Computed properties of Sr2YScAg4Zn2 (C222)

Sr2YScAg4Zn2 was derived from SrScPt2Zn (I-4m2) by replacing 50% of the Sc by Y in an ordered pattern, then replacing Pt by Ag.

r2SCAN: meta-GGA DFT (our DFT code), gave the structure
HSE06: hybrid DFT (our DFT code), relaxed for itself
PBEsol: plane-wave DFT (our DFT code), relaxed for itself

Computing times, on virtual CPUs of a shared AMD EPYC server
Method | k-points | One run
r2SCAN (our DFT code) | 5×5×5 | 86 s on 1 CPU
PBEsol (our DFT code) | 5×5×5 | 50 s on 1 CPU
r2SCAN+rVV10 (our DFT code) | 5×5×5 | 63 s on 1 CPU
OFR2 (VASP) | 5×5×5 | not given
HSE06 (our DFT code) | 5×5×5 | 69 s on 6 CPUs
One run is the wall time to compute the 10-atom cell from scratch, at fixed geometry with those k-points, plus any analysis of its bands, orbitals and charges, which differs between methods.

A machine-learned potential finds that this structure, once disturbed, distorts and gains at least 8 meV per atom. HSE06 tends to make a metal's bands too wide and its moments too large, so a GGA is often nearer to measurement. The density of states is a broadened average over interpolated bands, and can be 20% or more from the value at the Fermi level itself.

Formation energy (eV/atom): r2SCAN gives −0.193, HSE06 gives −0.171, PBEsol gives −0.187
Volume per atom (Å³): r2SCAN gives 24.49, HSE06 gives 25.29, PBEsol gives 23.65
Bulk modulus (GPa): HSE06 gives 46, PBEsol gives 55
Density of states at E_F (states/eV per atom): r2SCAN gives 0.84, HSE06 gives 0.69, PBEsol gives 0.90
Highest phonon at Γ (cm⁻¹): r2SCAN gives 195, HSE06 gives 186, PBEsol gives 200

It has no band gap in r2SCAN. It has none in HSE06 either.

At 0 K, r2SCAN finds no imaginary vibration at the zone centre, though the machine-learned potential PET-OMat-S finds almost no stiffness against one strain.

The crystal is orthorhombic (C222). Its primitive cell in POSCAR format:
Sr2YScAg4Zn2
1.0
-4.2908 4.2908 0
-4.2919 -4.2919 0
-2.1459 -2.1459 6.6504
Y Sc Zn Sr Ag
1 1 2 2 4
Direct
0.75 0.5 0.5
0.25 0 0.5
0.75 0 0.5
0.25 0.5 0.5
0.9956 0 0
0.5044 0.5 0
0.0106 0.6129 0.7885
0.4894 0.0986 0.7885
0.4894 0.9014 0.2115
0.0106 0.3871 0.2115